Relaxed structures: CsKNiC4N4

One point defect at a time was put into CsKNiC4N4: N vacancy (site 1 of 2); K vacancy. The perfect cell has 44 atoms. Its lattice was held, and the atoms relaxed.

CsKNiC4N4 (C2/c), relaxed in r2SCAN:
{"group": "C2/c", "cell": {"a": 10.104, "b": 13.859, "c": 7.393, "beta": 124.09}, "sites": [["C", "8f", 0.1613, 0.3052, 0.2305], ["C", "8f", 0.2298, 0.1321, 0.3729], ["Cs", "4e", 0, 0.1258, 0.75], ["K", "4e", 0, 0.4878, 0.75], ["N", "8f", 0.1075, 0.3395, 0.059], ["N", "8f", 0.2212, 0.0587, 0.2898], ["Ni", "4d", 0.25, 0.25, 0.5]]}

CsKNiC4N4 (C2/c), relaxed in PBEsol:
{"group": "C2/c", "cell": {"a": 10.088, "b": 13.77, "c": 7.406, "beta": 124.57}, "sites": [["C", "8f", 0.1636, 0.1943, 0.2329], ["C", "8f", 0.2299, 0.3671, 0.3717], ["Cs", "4e", 0, 0.3768, 0.75], ["K", "4e", 0, 0.0138, 0.75], ["N", "8f", 0.1105, 0.1592, 0.0606], ["N", "8f", 0.2195, 0.441, 0.2857], ["Ni", "4d", 0.25, 0.25, 0.5]]}

A neutral N vacancy (site 1 of 2) in CsKNiC4N4 (C2/c), 44-atom cell, spin-polarized, relaxed in r2SCAN:
43
Lattice="-4.629 -8.0521 0.2437 -4.3302 3.9137 7.2289 -5.8209 4.2713 -7.0679" pbc="T T T"
C -9.641 -2.344 -6.153
N -9.106 -1.438 -5.65
C -5.815 0.74 -4.498
C -5.103 3.162 -3.801
N -8.752 -4.271 -3.71
Ni -6.556 2.124 -3.557
K -7.074 -2.022 -3.456
K -10.833 -2.015 -3.17
N -8.314 1.282 -3.041
C -8.167 2.434 -2.601
C -7.562 3.606 -2.41
N -5.152 -3.812 -1.778
N -4.982 -0.479 -1.496
N -12.377 -0.533 -1.308
N -8.893 -2.248 -1.014
C -5.935 -0.257 -0.865
Cs -3.339 2.585 -0.915
C -13.31 -0.276 -0.659
C -8.291 -1.369 -0.54
Cs -10.865 2.581 -0.521
Ni -7.405 0.065 0.18
C -6.524 1.515 0.881
C -1.508 0.266 0.965
Cs -6.891 5.502 1.002
Cs -4.074 -2.531 1.132
C -8.864 0.34 1.255
N -5.925 2.407 1.333
N -2.476 0.47 1.58
N -9.808 0.499 1.918
N -9.591 3.791 2.168
N -6.842 -4.271 2.287
C -7.388 -3.419 2.866
N -5.696 -0.462 3.384
K -4.022 1.764 3.508
C -6.672 -1.073 3.557
Ni -8.174 -2.079 3.85
K -7.72 2.117 3.862
C -9.668 -3.098 4.147
N -6.002 4.323 4.076
C -8.95 -0.745 4.851
N -5.744 1.435 6.121
C -5.176 2.36 6.547
Ni -4.337 3.858 7.197

A neutral N vacancy (site 1 of 2) in CsKNiC4N4 (C2/c), 44-atom cell, spin-polarized, relaxed in PBEsol:
43
Lattice="-4.6243 -7.9918 0.2283 -4.3274 3.8973 7.1687 -5.8551 4.25 -7.0298" pbc="T T T"
C -9.654 -2.333 -6.138
N -9.11 -1.42 -5.641
C -5.834 0.765 -4.467
C -5.152 3.155 -3.755
N -8.78 -4.223 -3.654
Ni -6.612 2.135 -3.554
K -7.099 -2.011 -3.448
K -10.847 -1.979 -3.153
N -8.378 1.296 -3.108
C -8.24 2.461 -2.674
C -7.614 3.632 -2.493
N -5.168 -3.79 -1.767
N -5.007 -0.494 -1.489
N -12.364 -0.539 -1.3
N -8.923 -2.225 -1.001
C -5.964 -0.258 -0.855
Cs -3.347 2.599 -0.898
C -13.317 -0.274 -0.67
C -8.314 -1.338 -0.533
Cs -10.878 2.615 -0.51
Ni -10.174 8.085 0.095
Ni -7.423 0.08 0.175
C -1.501 0.267 0.912
C -6.534 1.515 0.859
Cs -6.901 5.472 1.003
Cs -4.083 -2.536 1.098
C -8.876 0.375 1.226
N -5.926 2.418 1.296
N -2.492 0.475 1.501
N -9.832 0.552 1.882
N -9.587 3.809 2.131
N -6.829 -4.245 2.26
C -7.379 -3.395 2.854
N -5.681 -0.473 3.363
K -4.004 1.707 3.443
C -6.669 -1.079 3.539
Ni -8.168 -2.067 3.822
K -7.726 2.14 3.836
N -6.023 4.311 4.022
C -9.664 -3.063 4.096
C -8.952 -0.74 4.799
N -5.738 1.422 6.063
C -5.161 2.356 6.479

A neutral K vacancy in CsKNiC4N4 (C2/c), 44-atom cell, spin-polarized, relaxed in r2SCAN:
{"group": "C2", "cell": {"a": 12.379, "b": 13.859, "c": 10.104, "beta": 98.43}, "sites": [["C", "4c", 0.0107, 0.9331, 0.1665], ["C", "4c", 0.0199, 0.4223, 0.6717], ["C", "4c", 0.0594, 0.2533, 0.3358], ["C", "4c", 0.0654, 0.7584, 0.8504], ["C", "4c", 0.1837, 0.4931, 0.4131], ["C", "4c", 0.189, 0.9989, 0.9167], ["C", "4c", 0.238, 0.3251, 0.0773], ["C", "4c", 0.243, 0.8234, 0.5836], ["Cs", "2a", 0, 0.4945, 0], ["Cs", "2b", 0, 0.9934, 0.5], ["Cs", "4c", 0.2343, 0.7471, 0.252], ["K", "2a", 0, 0.1409, 0], ["K", "4c", 0.2315, 0.6128, 0.7246], ["N", "4c", 0.0201, 0.1791, 0.3033], ["N", "4c", 0.0277, 0.682, 0.8309], ["N", "4c", 0.0965, 0.9672, 0.1981], ["N", "4c", 0.1093, 0.446, 0.7089], ["N", "4c", 0.1516, 0.2913, 0.0499], ["N", "4c", 0.1544, 0.7937, 0.5588], ["N", "4c", 0.2301, 0.0725, 0.9482], ["N", "4c", 0.2332, 0.5632, 0.4417], ["Ni", "4c", 0.1188, 0.374, 0.3758], ["Ni", "4c", 0.1259, 0.8794, 0.8799]]}

A neutral K vacancy in CsKNiC4N4 (C2/c), 44-atom cell, spin-polarized, relaxed in PBEsol:
{"group": "C2", "cell": {"a": 12.313, "b": 13.77, "c": 10.088, "beta": 97.86}, "sites": [["C", "4c", 0.0116, 0.1826, 0.6662], ["C", "4c", 0.0197, 0.6708, 0.1718], ["C", "4c", 0.0608, 0.5031, 0.8361], ["C", "4c", 0.0652, 0.0082, 0.3516], ["C", "4c", 0.1831, 0.7428, 0.9127], ["C", "4c", 0.1873, 0.249, 0.4144], ["C", "4c", 0.2396, 0.5762, 0.5758], ["C", "4c", 0.2431, 0.0746, 0.0843], ["Cs", "2a", 0, 0.2442, 0], ["Cs", "2b", 0, 0.745, 0.5], ["Cs", "4c", 0.2326, 0.9963, 0.7541], ["K", "2b", 0, 0.3943, 0.5], ["K", "4c", 0.2302, 0.8609, 0.22], ["N", "4c", 0.0221, 0.4274, 0.8049], ["N", "4c", 0.0277, 0.9306, 0.332], ["N", "4c", 0.0981, 0.217, 0.6991], ["N", "4c", 0.11, 0.6945, 0.2094], ["N", "4c", 0.152, 0.5431, 0.5475], ["N", "4c", 0.1532, 0.0455, 0.0591], ["N", "4c", 0.2292, 0.324, 0.4418], ["N", "4c", 0.2328, 0.814, 0.9409], ["Ni", "4c", 0.1188, 0.6238, 0.8755], ["Ni", "4c", 0.1244, 0.1294, 0.3806]]}
